Crystal record: Hf2InAl (I-4m2)

Hf2InAl was derived from Zr2InAl (I-4m2) by replacing Zr by Hf.

How was it computed?
Our DFT code relaxed the cell in r2SCAN, with our DFT code's soft PAW datasets, plane waves to 500 eV, Gaussian smearing of 0.1 eV. A copy was also relaxed with PBEsol (our DFT code).

Computing times, on virtual CPUs of a shared AMD EPYC server
Method | k-points | One run
r2SCAN (our DFT code) | 10×10×10 | 70 s on 1 CPU
PBEsol (our DFT code) | 10×10×10 | 45 s on 1 CPU
mBEEF (VASP) | 10×10×10 | not given
SCAN (VASP) | 10×10×10 | not given
HSE06 (our DFT code) | 8×8×8 | 73 s on 4 CPUs
HISS+SOC (our DFT code) | 8×8×8 | 2.4 min on 16 CPUs
One run is the wall time to compute the 4-atom cell from scratch, at fixed geometry with those k-points, plus any analysis of its bands, orbitals and charges, which differs between methods.

The plasma energy is the unscreened one, from the bands' slopes on the Fermi surface, which was sampled on a fine grid of its own, and not on the k-mesh. It is not the plasmon's energy, which is shifted by transitions between bands. Among metals that have been measured, Drude fits to optical data mostly come within 10% of such values for simple and noble metals. They are up to about 40% lower for transition metals and their compounds, and lower still for strongly correlated ones. The mean over directions is a root mean square. Spin-orbit coupling can matter with Hf: in tests on metals with 5d elements, it lowered the plasma energy by 5% typically and 17% at most. The resistivity is only the part that phonons cause in a perfect, ordered crystal, by the Boltzmann equation with harmonic phonons and no thermal expansion. In tests, half of 74 compounds measured 1.1 to 2 times r2SCAN's value, or 1.2 to 2.1 times PBEsol's, in part from their defects. A quarter measured more, carbides often several times as much, and a few about a third less than was computed. Spin-orbit coupling is left out, and can matter with Hf: in tests with Ta, W, Re, Ir and Pt, leaving it out put the resistivity 4 to 36% low. The mean over directions is the inverse of the mean conductivity, and is near a polycrystal's value.

Where are the atoms?
The crystal is tetragonal (I-4m2). Its primitive cell in extended XYZ format, in Å:
4
Lattice="-4.1314 0 0 0 4.1314 0 2.0657 -2.0657 -4.7727" pbc="T T T"
Al -2.066 0 -2.386
Hf 0 0 0
Hf 0 2.066 -2.386
In -2.066 2.066 0

What is known of its stability?
At 0 K, r2SCAN finds no imaginary vibration in a supercell of 256 atoms.

What does the calculation predict?
Formation energy (eV/atom): r2SCAN gives −0.295, PBEsol gives −0.267
Volume per atom (Å³): r2SCAN gives 20.37, PBEsol gives 19.95
Resistivity from phonons at 300 K (mean over directions), in μΩ cm: r2SCAN gives 27.5, PBEsol gives 28.8
Drude plasma energy (mean over directions), in eV: r2SCAN gives 2.83, PBEsol gives 2.79

It has no band gap in r2SCAN, and the states at the Fermi level are mainly Hf d. It has none in HSE06 or HISS+SOC either.